Relaxed structures: Pd2Ge

In Pd2Ge, one Ge atom in 9 (site 1 of 2) was replaced by Si or Ga. All runs used one cell of 27 atoms, in which the atoms and the lattice relaxed.

Pd2Ge (P31m), relaxed in PBEsol:
{"group": "P31m", "cell": {"a": 6.719, "c": 3.384}, "sites": [["Ge", "1a", 0, 0, 0.4999], ["Ge", "2b", "1/3", "2/3", 0.9999], ["Pd", "3c", 0, 0.2712, 0.9999], ["Pd", "3c", 0, 0.6102, 0.5002]]}

Si substituting for Ge (site 1 of 2) in Pd2Ge (P31m), 1 in 9, relaxed in PBEsol:
{"group": "R3", "cell": {"a": 11.523, "c": 10.317}, "sites": [["Ge", "3a", 0, 0, 0.6745], ["Ge", "3a", 0, 0, 0.9923], ["Ge", "9b", 0.0001, 0.6664, 0.0006], ["Ge", "9b", 0.0053, 0.3357, 0.1667], ["Pd", "9b", 0.0858, 0.5116, 0.6626], ["Pd", "9b", 0.0886, 0.5118, 0.3384], ["Pd", "9b", 0.0899, 0.2411, 0.3324], ["Pd", "9b", 0.1904, 0.1203, 0.1658], ["Pd", "9b", 0.1936, 0.1239, 0.4995], ["Pd", "9b", 0.2002, 0.7412, 0.5011], ["Si", "3a", 0, 0, 0.3322]]}

Ga substituting for Ge (site 1 of 2) in Pd2Ge (P31m), 1 in 9, relaxed in PBEsol:
{"group": "R3", "cell": {"a": 11.572, "c": 10.273}, "sites": [["Ga", "3a", 0, 0, 0.665], ["Ge", "3a", 0, 0, 0.3414], ["Ge", "3a", 0, 0, 0.9937], ["Ge", "9b", 0.0004, 0.331, 0.1666], ["Ge", "9b", 0.0007, 0.6667, 0.3338], ["Pd", "9b", 0.0863, 0.5104, 0.3328], ["Pd", "9b", 0.0888, 0.2425, 0.3362], ["Pd", "9b", 0.0891, 0.5136, 0.6641], ["Pd", "9b", 0.1974, 0.1269, 0.1666], ["Pd", "9b", 0.1997, 0.7397, 0.169], ["Pd", "9b", 0.2025, 0.1301, 0.8309]]}
